Relaxed structures: NbMoSSe3

In NbMoSSe3, every Mo atom was replaced by Sn or W. Each began in the structure of NbMoSSe3, and the atoms and the lattice relaxed within its symmetry.

NbMoSSe3 (P3m1), relaxed in rev-vdW-DF2 (Quantum ESPRESSO):
{"group": "P3m1", "cell": {"a": 3.344, "c": 25.569}, "sites": [["Mo", "1a", 0, 0, 0.381], ["Mo", "1a", 0, 0, 0.8711], ["Nb", "1c", "2/3", "1/3", 0.1254], ["Nb", "1c", "2/3", "1/3", 0.6273], ["S", "1a", 0, 0, 0.6874], ["S", "1c", "2/3", "1/3", 0.4395], ["Se", "1a", 0, 0, 0.0585], ["Se", "1a", 0, 0, 0.1925], ["Se", "1a", 0, 0, 0.5595], ["Se", "1c", "2/3", "1/3", 0.3157], ["Se", "1c", "2/3", "1/3", 0.8065], ["Se", "1c", "2/3", "1/3", 0.9357]]}

NbMoSSe3 (P3m1), relaxed in optB88-vdW (CP2K):
{"group": "P3m1", "cell": {"a": 3.388, "c": 25.937}, "sites": [["Mo", "1a", 0, 0, 0.3816], ["Mo", "1a", 0, 0, 0.8703], ["Nb", "1c", "2/3", "1/3", 0.1256], ["Nb", "1c", "2/3", "1/3", 0.6276], ["S", "1a", 0, 0, 0.6869], ["S", "1c", "2/3", "1/3", 0.4394], ["Se", "1a", 0, 0, 0.059], ["Se", "1a", 0, 0, 0.1924], ["Se", "1a", 0, 0, 0.56], ["Se", "1c", "2/3", "1/3", 0.3165], ["Se", "1c", "2/3", "1/3", 0.806], ["Se", "1c", "2/3", "1/3", 0.9347]]}

NbSnSSe3 (P3m1), unstable to distortion according to a learned potential, relaxed in r2SCAN+rVV10 (VASP):
{"group": "P3m1", "cell": {"a": 3.569, "c": 25.182}, "sites": [["Nb", "1c", "2/3", "1/3", 0.1252], ["Nb", "1c", "2/3", "1/3", 0.6287], ["S", "1a", 0, 0, 0.6857], ["S", "1c", "2/3", "1/3", 0.4435], ["Se", "1a", 0, 0, 0.0605], ["Se", "1a", 0, 0, 0.1899], ["Se", "1a", 0, 0, 0.5624], ["Se", "1c", "2/3", "1/3", 0.3106], ["Se", "1c", "2/3", "1/3", 0.8015], ["Se", "1c", "2/3", "1/3", 0.9405], ["Sn", "1a", 0, 0, 0.3805], ["Sn", "1a", 0, 0, 0.871]]}

NbSnSSe3 (P3m1), unstable to distortion according to a learned potential, relaxed in rev-vdW-DF2 (Quantum ESPRESSO):
{"group": "P3m1", "cell": {"a": 3.576, "c": 24.566}, "sites": [["Nb", "1c", "2/3", "1/3", 0.1257], ["Nb", "1c", "2/3", "1/3", 0.6283], ["S", "1a", 0, 0, 0.6867], ["S", "1c", "2/3", "1/3", 0.446], ["Se", "1a", 0, 0, 0.0596], ["Se", "1a", 0, 0, 0.1918], ["Se", "1a", 0, 0, 0.5606], ["Se", "1c", "2/3", "1/3", 0.3077], ["Se", "1c", "2/3", "1/3", 0.7988], ["Se", "1c", "2/3", "1/3", 0.9434], ["Sn", "1a", 0, 0, 0.3805], ["Sn", "1a", 0, 0, 0.8711]]}

NbSnSSe3 (P3m1), unstable to distortion according to a learned potential, relaxed in optB88-vdW (CP2K):
{"group": "P3m1", "cell": {"a": 3.636, "c": 24.916}, "sites": [["Nb", "1c", "2/3", "1/3", 0.1259], ["Nb", "1c", "2/3", "1/3", 0.6283], ["S", "1a", 0, 0, 0.6856], ["S", "1c", "2/3", "1/3", 0.4471], ["Se", "1a", 0, 0, 0.0601], ["Se", "1a", 0, 0, 0.1917], ["Se", "1a", 0, 0, 0.5606], ["Se", "1c", "2/3", "1/3", 0.309], ["Se", "1c", "2/3", "1/3", 0.7976], ["Se", "1c", "2/3", "1/3", 0.9425], ["Sn", "1a", 0, 0, 0.3817], ["Sn", "1a", 0, 0, 0.8699]]}

NbWSSe3 (P3m1), relaxed in rev-vdW-DF2 (Quantum ESPRESSO) (doubtful: two programs disagree under rev-vdW-DF2):
{"group": "P3m1", "cell": {"a": 3.342, "c": 25.643}, "sites": [["Nb", "1c", "2/3", "1/3", 0.1253], ["Nb", "1c", "2/3", "1/3", 0.6275], ["S", "1a", 0, 0, 0.6875], ["S", "1c", "2/3", "1/3", 0.4394], ["Se", "1a", 0, 0, 0.0586], ["Se", "1a", 0, 0, 0.1922], ["Se", "1a", 0, 0, 0.5599], ["Se", "1c", "2/3", "1/3", 0.3156], ["Se", "1c", "2/3", "1/3", 0.8063], ["Se", "1c", "2/3", "1/3", 0.9358], ["W", "1a", 0, 0, 0.3809], ["W", "1a", 0, 0, 0.8711]]}

NbWSSe3 (P3m1), relaxed in optB88-vdW (CP2K):
{"group": "P3m1", "cell": {"a": 3.379, "c": 26.003}, "sites": [["Nb", "1c", "2/3", "1/3", 0.1255], ["Nb", "1c", "2/3", "1/3", 0.6276], ["S", "1a", 0, 0, 0.6868], ["S", "1c", "2/3", "1/3", 0.4392], ["Se", "1a", 0, 0, 0.0589], ["Se", "1a", 0, 0, 0.1922], ["Se", "1a", 0, 0, 0.5601], ["Se", "1c", "2/3", "1/3", 0.3167], ["Se", "1c", "2/3", "1/3", 0.8062], ["Se", "1c", "2/3", "1/3", 0.9348], ["W", "1a", 0, 0, 0.3816], ["W", "1a", 0, 0, 0.8705]]}
